Monoclinic Sm2Fe2MoGe4 from first principles

The starting structure is that of Er2Mo3Si4 (P21/c), with Er replaced by Sm, the Mo on one of its sites replaced by Fe, and Si replaced by Ge.

VASP relaxed the atoms and the lattice in PBE, with PBE PAW potentials (Fe_pv, Ge_d, Mo_pv, Sm_3), a 520 eV cutoff, Gaussian smearing of 0.1 eV and 4×4×4 k-points along the computed cell's own vectors. The spins are collinear and spin–orbit coupling is left out, so no moment has an orbital part. An atom's moment is the part within a sphere round it, so the atoms' moments needn't add up to the cell's. In a test, such moments on V to Ni lay typically 0.2 to 0.4 μB from measured ordered moments. In a test, a search of spin orders like the one below ended with antiparallel spins for three in four known antiferromagnets, and with parallel ones for seven in eight ferromagnets.

Computing times, on virtual CPUs of a shared Intel Xeon server
Method | k-points | Work | Runs | Total CPU time
PBE (VASP) | 4×4×4 | 1 cell of 18 atoms, relaxed | 5 | 6.5 h
A total includes any relaxation, mostly from another method's geometry, and further runs for band edges, spin states, other properties or references, whose cells and meshes can differ.

The 4f electrons of Sm are frozen in the core, as in Sm³⁺, so no computed moment includes theirs. By Hund's rules the free ion has 0.71 μB, from spin and orbit together, and a crystal's field can lower that. The PBE formation energy is against the pure elements, each relaxed by the same method, and has no fitted corrections. In a test on known compounds, such values lay typically 0.05 eV per atom from measured enthalpies, and over 0.18 in one case of ten. It doesn't show whether the crystal is stable against other compounds.

Property | Method and value
Net spin moment of the 18-atom cell, without the 4f electrons of Sm | PBE gives 7.96 μB
Formation energy | PBE gives −0.379 eV/atom
Volume | PBE gives 17.79 Å³ per atom

In PBE the state given has parallel spins, and no gap or one of under 0.1 eV. Its spins started with sizes of 3 μB on Fe. The crystal was first relaxed from a start with parallel spins, and two other patterns of signs were then tried at that geometry. The first state is the one given. The nearest other had antiparallel spins that cancel, and lay 8 meV per atom of Fe above it. So small a difference leaves the true order open. The relaxation kept the symmetry of the atoms and their starting spins. Any distortions of under 0.02 Å were then averaged out.

The crystal is monoclinic (P21/c). Its 18-atom cell in fractional coordinates:
a, b, c = 6.98, 6.999, 7.002 Å; α, β, γ = 90°, 110.59°, 90°
Fe 0.7482 0.8603 0.2486
Fe 0.2518 0.3603 0.2514
Fe 0.2518 0.1397 0.7514
Fe 0.7482 0.6397 0.7486
Ge 0.894 0.5679 0.1306
Ge 0.106 0.0679 0.3694
Ge 0.106 0.4321 0.8694
Ge 0.894 0.9321 0.6306
Ge 0.4765 0.1446 0.127
Ge 0.5235 0.6446 0.373
Ge 0.5235 0.8554 0.873
Ge 0.4765 0.3554 0.627
Mo 0.5 0.5 0
Mo 0.5 0 0.5
Sm 0.8093 0.3244 0.4462
Sm 0.1907 0.8244 0.0538
Sm 0.1907 0.6756 0.5538
Sm 0.8093 0.1756 0.9462

Spin moments in μB, without the 4f electrons of Sm, in the same order of atoms:
PBE: 2.11 2.11 2.11 2.11 −0.03 −0.03 −0.03 −0.03 −0.02 −0.02 −0.02 −0.02 0.10 0.10 −0.05 −0.05 −0.05 −0.05